Relaxed structures: KY2CuS4

In KY2CuS4, every K atom was replaced by Na, Rb, Cs or Tl. Each began in the structure of KY2CuS4, and the atoms and the lattice relaxed within its symmetry.

RbY2CuS4 (Cmcm), held on the lattice of KY2CuS4, relaxed in PBEsol:
{"group": "Cmcm", "cell": {"a": 3.9, "b": 13.322, "c": 13.515}, "sites": [["Cu", "4c", 0, 0.1651, 0.75], ["Rb", "4c", 0, 0.1074, 0.25], ["S", "4a", 0, 0, 0], ["S", "4c", 0, 0.4269, 0.25], ["S", "8f", 0, 0.263, 0.6106], ["Y", "8f", 0, 0.3656, 0.0621]]}
